Relaxed structures: RuFeIr4

One point defect at a time was put into RuFeIr4: Fe vacancy; Ru vacancy. The perfect cell has 36 atoms. Its lattice was held, and the atoms relaxed.

RuFeIr4 (Pmmm), spin-polarized, relaxed in r2SCAN:
{"group": "Pmmm", "cell": {"a": 2.699, "b": 3.797, "c": 8.07}, "sites": [["Fe", "1a", 0, 0, 0], ["Ir", "2q", 0, 0, 0.3328], ["Ir", "2t", 0.5, 0.5, 0.1634], ["Ru", "1h", 0.5, 0.5, 0.5]]}

A neutral Fe vacancy in RuFeIr4 (Pmmm), 36-atom cell, spin-polarized, relaxed in r2SCAN:
{"group": "Cmmm", "cell": {"a": 7.594, "b": 16.14, "c": 8.096}, "sites": [["Fe", "2b", 0, 0.5, 0], ["Fe", "4k", 0, 0, 0.3229], ["Fe", "4l", 0, 0.5, 0.3342], ["Ir", "4i", 0, 0.1638, 0], ["Ir", "4i", 0, 0.3317, 0], ["Ir", "8n", 0, 0.166, 0.3309], ["Ir", "8n", 0, 0.3346, 0.331], ["Ir", "8q", 0.2482, 0.0812, 0.5], ["Ir", "16r", 0.2498, 0.419, 0.1658], ["Ru", "4f", 0.25, 0.25, 0.5], ["Ru", "8m", 0.25, 0.25, 0.1674]]}

A neutral Fe vacancy in RuFeIr4 (Pmmm), 36-atom cell, spin-polarized, relaxed in PBEsol:
{"group": "Cmmm", "cell": {"a": 7.528, "b": 15.999, "c": 8.04}, "sites": [["Fe", "2b", 0, 0.5, 0], ["Fe", "4k", 0, 0, 0.3275], ["Fe", "4l", 0, 0.5, 0.3352], ["Ir", "4i", 0, 0.1643, 0], ["Ir", "4i", 0, 0.3334, 0], ["Ir", "8n", 0, 0.165, 0.3316], ["Ir", "8n", 0, 0.335, 0.3313], ["Ir", "8q", 0.2494, 0.0807, 0.5], ["Ir", "16r", 0.2499, 0.4198, 0.1663], ["Ru", "4f", 0.25, 0.25, 0.5], ["Ru", "8m", 0.25, 0.25, 0.1669]]}

A neutral Ru vacancy in RuFeIr4 (Pmmm), 36-atom cell, spin-polarized, relaxed in r2SCAN:
{"group": "Cmmm", "cell": {"a": 7.594, "b": 16.14, "c": 8.096}, "sites": [["Fe", "4e", 0.25, 0.25, 0], ["Fe", "8m", 0.25, 0.25, 0.3342], ["Ir", "4j", 0, 0.1705, 0.5], ["Ir", "4j", 0, 0.3351, 0.5], ["Ir", "8n", 0, 0.1676, 0.1696], ["Ir", "8n", 0, 0.3322, 0.1678], ["Ir", "8p", 0.2484, 0.0832, 0], ["Ir", "16r", 0.2472, 0.4172, 0.3352], ["Ru", "2d", 0, 0, 0.5], ["Ru", "4k", 0, 0, 0.1662], ["Ru", "4l", 0, 0.5, 0.1636]]}

A neutral Ru vacancy in RuFeIr4 (Pmmm), 36-atom cell, spin-polarized, relaxed in PBEsol:
{"group": "Cmmm", "cell": {"a": 7.528, "b": 15.999, "c": 8.04}, "sites": [["Fe", "4e", 0.25, 0.25, 0], ["Fe", "8m", 0.25, 0.25, 0.3331], ["Ir", "4j", 0, 0.1711, 0.5], ["Ir", "4j", 0, 0.3335, 0.5], ["Ir", "8n", 0, 0.1686, 0.1693], ["Ir", "8n", 0, 0.3311, 0.1677], ["Ir", "8p", 0.2489, 0.0842, 0], ["Ir", "16r", 0.2476, 0.4165, 0.3349], ["Ru", "2d", 0, 0, 0.5], ["Ru", "4k", 0, 0, 0.1668], ["Ru", "4l", 0, 0.5, 0.1647]]}
